Crystal record: WAgCoCu (F-43m)

This crystal was modelled from NbRhCoCu (F-43m) by replacing Nb by W, then replacing Rh by Ag.

Structure relaxed by PBEsol in our DFT code. Also run on that structure: the hybrid HSE06 (our DFT code). Relaxed separately: the machine-learned potential MACE-MPA-0.

Computing times, on virtual CPUs of a shared AMD EPYC server
Method | k-points | One run
PBEsol (our DFT code) | 12×12×12 | 46 s on 1 CPU
MGGAC (VASP) | 12×12×12 | not given
r2SCAN (GPAW) | 12×12×12 | not given
HSE06 (our DFT code) | 10×10×10 | 37 s on 12 CPUs
RPA@PBEsol (VASP) | n/a | not given
MACE-MPA-0 | n/a | under 1 s on 1 CPU
PBEsol+DMFT (w2dynamics) | 18×18×18 | not given
One run is the wall time to compute the 4-atom cell from scratch, at fixed geometry with those k-points, plus any analysis of its bands, orbitals and charges, which differs between methods. The RPA's time for a cell covers about twenty starts of its program, on the primitive cell and several k-meshes, which count as one run. DMFT's k-points and times are for primitive cells, which can have fewer atoms, and one run covers its bands and all the iterations of its loop.

A machine-learned potential finds that this structure, once disturbed, distorts and gains at least 127 meV per atom. The Fermi velocity is from interpolated bands, which at times puts it 10 to 20% too low. HSE06 tends to make a metal's bands too wide and its moments too large, so a GGA is often nearer to measurement. The density of states is a broadened average over interpolated bands, and can be 20% or more from the value at the Fermi level itself. Bulk WAgCoCu was computed with parallel spins. At its relaxed geometry under PBEsol, the lower of two antiparallel starts ends within 15 meV per magnetic atom, so the true order is left open.

The crystal is cubic (F-43m). Its primitive cell in JSON:
{"lattice_angstrom": [[0.0, 2.9992, 2.9992], [2.9992, 0.0, 2.9992], [2.9992, 2.9992, 0.0]], "species": ["Co", "Cu", "W", "Ag"], "fractional": [[0.75, 0.75, 0.75], [0.5, 0.5, 0.5], [0.0, 0.0, 0.0], [0.25, 0.25, 0.25]]}

Property | Method and value
Formation energy (eV/atom) | PBEsol gives 0.590, MACE-MPA-0 gives 0.603
Spin moment per atom (μB) | PBEsol gives 0.20, HSE06 gives 0.39
Volume per atom (Å³) | PBEsol gives 13.49, MACE-MPA-0 gives 14.04
Density of states at E_F (states/eV per atom) | PBEsol gives 0.96, HSE06 gives 0.40
Highest phonon at Γ (cm⁻¹) | PBEsol gives 208, MACE-MPA-0 gives 187
Mean Fermi velocity (10⁵ m/s) | PBEsol gives 2.2

It has no band gap in PBEsol, and the states at the Fermi level are mainly Co d and W d. It has none in HSE06 either. Dynamical mean-field theory (PBEsol+DMFT in w2dynamics; U = 7.3 eV and J = 0.88 eV on Co d) describes the paramagnet at 600 K. Such results depend on U and J. The paramagnet is a Fermi liquid. It has a mass enhancement of 1.6 and no large unscreened d moment.

At 0 K, PBEsol finds it unstable against strain. In PBEsol it is unstable against its elements. The RPA's numerical error is about 5 meV per atom in a crystal with a clear gap and 15 in one without (40 in a magnetic metal), or at times three times that, so it doesn't resolve smaller differences. Its formation energies count from magnetic elements whose own energies can be 0.1 to 0.2 eV per atom off. In RPA@PBEsol (VASP), at the PBEsol geometry and so with some strain energy, this crystal's formation energy from the elements is 0.632 eV/atom.